Crystal record: SrCaPb4O10 (P1)

This crystal was built from CaGe2O5 (P-1) by replacing 50% of the Ca by Sr in an ordered pattern, then replacing Ge by Pb.

How was it computed?
Structure relaxed by r2SCAN in the program VASP. Relaxed separately: the hybrid HSE06 (VASP).

Computing times, on virtual CPUs of a shared Intel Xeon server
Method | k-points | One run
r2SCAN (VASP) | 5×5×4 | not given
r2SCAN (GPAW) | 5×5×4 | 26 min on 8 CPUs
HSE06 (VASP) | 3×3×2 | not given
r2SCAN0 (VASP) | 3×3×2 | not given
One run is the wall time to compute the 16-atom cell from scratch, at fixed geometry with those k-points, plus any analysis of its bands, orbitals and charges, which differs between methods. Semilocal runs correct the energies, forces and stresses of HSE06 (VASP) for a coarse k-mesh, and a single run's time leaves them out.

An atom moved by 0.8 Å as the cell relaxed, so its bonds may not be those that it was built with. The cell's proportions changed by 27% as it relaxed. Spin-orbit coupling is left out of the properties listed below, though the crystal holds Pb. The HSE06 k-mesh is coarse, which can put its gap about 0.1 eV off.

Where are the atoms?
The crystal is triclinic (P1). Its primitive cell in extended XYZ format, in Å:
16
Lattice="5.6784 -0.4502 0.3026 -2.1047 6.1012 -0.2606 -0.9747 -2.6547 7.2328" pbc="T T T"
O 0.818 -0.593 1.962
O 1.764 3.674 5.311
O -2.099 1.678 6.141
O 4.632 1.183 1.092
O 0.471 0.385 4.66
O 2.3 2.675 2.571
O -0.803 3.677 3.976
O 3.406 -0.568 3.44
O 0.943 -1.654 7.173
O 1.659 4.614 0.055
Sr 0.196 3.459 1.62
Ca 2.354 -0.546 5.642
Pb 2.597 2.968 7.239
Pb -0.488 -1.285 3.64
Pb -0.185 2.246 5.374
Pb 2.739 0.73 1.918

What does the calculation predict?
Property | r2SCAN | HSE06
Band gap (eV) | 0.73 | 1.54
Formation energy (eV/atom) | −1.571 | −1.374
Volume per atom (Å³) | 15.20 | 14.99
Harmonic-mean electron mass (m_e) | 0.331 | n/a

In r2SCAN the gap is indirect; the valence edge is mainly O p; the conduction edge is mainly O p and Pb s. r2SCAN0 typically makes a semiconductor's gap 0.7 eV too wide. The hybrid r2SCAN0 in the program VASP disagrees on the band gap, giving 2.29 eV.

What is known of its stability?
At 0 K, the machine-learned potential MACE-MPA-0 finds no imaginary vibration in a supercell of 64 atoms.